Crystal record: Cs2Rb4Au6SbAs3 (Pm)

Cs2Rb4Au6SbAs3 was built from CsK2Au3Sb2 (R-3m) by replacing K by Rb, then replacing 75% of the Sb by As in an ordered pattern.

Method
We optimised the atoms and lattice with plane-wave PBEsol in GPAW, keeping the symmetry. We then ran the hybrid HSE06 (VASP) on the result.

Computing times, on virtual CPUs of a shared Intel Xeon server
Method | k-points | One run
PBEsol (GPAW) | 4×4×3 | 3.5 min on 8 CPUs
r2SCAN (VASP) | 4×4×3 | not given
r2SCAN0 (VASP) | 2×2×2 | not given
HSE06 (VASP) | 2×2×2 | not given
One run is the wall time to compute the 16-atom cell from scratch, at fixed geometry with those k-points, plus any analysis of its bands, orbitals and charges, which differs between methods.

Spin-orbit coupling is left out of the properties listed below, though the crystal holds Sb. Optical values are for the mean permittivity over polarisations, from direct transitions, broadened by 0.1 eV or more, and lack excitons, local fields and phonons. They have a k-mesh of their own (6×6×4), which can leave them a few per cent off. For HSE06 they come from the transitions of PBEsol, all moved by the difference between the direct gaps, which can jump by a few tenths of an eV where that gap changes its k-point or its bands. The onset of absorption is not the band gap. In tests on known crystals, it was typically 23% too low in PBEsol and 8% too low in r2SCAN, but 9% too high with the hybrid HSE06.

Properties
Property | Method and value
Band gap (eV) | PBEsol gives 1.07, HSE06 gives 1.65
Formation energy (eV/atom) | PBEsol gives −0.459
Volume per atom (Å³) | PBEsol gives 30.74
Onset of strong absorption (10 per μm), in eV | PBEsol gives 1.75, HSE06 gives 2.31

In PBEsol the gap is indirect; the valence edge is mainly As p and Au d. r2SCAN0 typically makes a semiconductor's gap 0.7 eV too wide. The hybrid r2SCAN0 in the program VASP disagrees on the band gap, giving 2.42 eV.

Stability
At 0 K, the machine-learned potential PET-MAD-S 1.6 finds no imaginary vibration in a supercell of 64 atoms.

Structure
data_Cs2Rb4Au6SbAs3
_symmetry_space_group_name_H-M 'Pm'
_symmetry_Int_Tables_number 6
_cell_length_a 7.909
_cell_length_b 6.372
_cell_length_c 10.161
_cell_angle_alpha 90
_cell_angle_beta 106.18
_cell_angle_gamma 90
loop_
_atom_site_label
_atom_site_fract_x
_atom_site_fract_y
_atom_site_fract_z
Rb1 0.8265 0 0.5793
Rb2 0.3314 0.5 0.092
Rb3 0.1714 0 0.4141
Rb4 0.6608 0.5 0.9195
As1 0.5104 0 0.754
As2 0.9929 0.5 0.2445
As3 0.5033 0 0.2475
Sb1 0.9979 0.5 0.7516
Cs1 0.9971 0 0.0011
Cs2 0.4956 0.5 0.5034
Au1 0.5024 0 0.0005
Au2 0.995 0.5 0.4908
Au3 0.2586 0.2404 0.7522
Au4 0.749 0.2495 0.2487